Relaxed structures: Sc3Al2N5

In Sc3Al2N5, one N atom in 15 (next to 4 Al and 2 Sc) was replaced by C or Si. All runs used one cell of 30 atoms, in which the atoms and the lattice relaxed.

Sc3Al2N5 (C2/m), relaxed in PBEsol (VASP):
{"group": "C2/m", "cell": {"a": 10.146, "b": 3.065, "c": 7.482, "beta": 119.57}, "sites": [["Al", "4i", 0.1019, 0.5, 0.901], ["N", "2a", 0, 0, 0], ["N", "4i", 0.0947, 0.5, 0.3898], ["N", "4i", 0.1996, 0, 0.8171], ["Sc", "2c", 0, 0, 0.5], ["Sc", "4i", 0.198, 0, 0.2906]]}

C substituting for N (next to 4 Al and 2 Sc) in Sc3Al2N5 (C2/m), 1 in 15, spin-polarized, relaxed in PBEsol (VASP):
{"group": "C2/m", "cell": {"a": 10.184, "b": 9.215, "c": 7.481, "beta": 119.4}, "sites": [["Al", "4i", 0.1009, 0.5, 0.9032], ["Al", "8j", 0.1025, 0.1655, 0.902], ["C", "2a", 0, 0, 0], ["N", "4g", 0, 0.3386, 0], ["N", "4i", 0.0964, 0.5, 0.3932], ["N", "4i", 0.2008, 0, 0.8145], ["N", "8j", 0.0959, 0.1666, 0.3913], ["N", "8j", 0.1971, 0.3323, 0.816], ["Sc", "2c", 0, 0, 0.5], ["Sc", "4h", 0, 0.3325, 0.5], ["Sc", "4i", 0.2024, 0, 0.2948], ["Sc", "8j", 0.1981, 0.3331, 0.2901]]}

Si substituting for N (next to 4 Al and 2 Sc) in Sc3Al2N5 (C2/m), 1 in 15, spin-polarized, relaxed in PBEsol (VASP):
{"group": "C2/m", "cell": {"a": 10.416, "b": 9.304, "c": 7.612, "beta": 119.2}, "sites": [["Al", "4i", 0.0975, 0.5, 0.9042], ["Al", "8j", 0.1172, 0.1721, 0.896], ["N", "4g", 0, 0.3462, 0], ["N", "4i", 0.0916, 0.5, 0.3891], ["N", "4i", 0.2057, 0, 0.8126], ["N", "8j", 0.1002, 0.1664, 0.4003], ["N", "8j", 0.1946, 0.3321, 0.8132], ["Sc", "2c", 0, 0, 0.5], ["Sc", "4h", 0, 0.3278, 0.5], ["Sc", "4i", 0.2209, 0, 0.3249], ["Sc", "8j", 0.1914, 0.331, 0.2858], ["Si", "2a", 0, 0, 0]]}
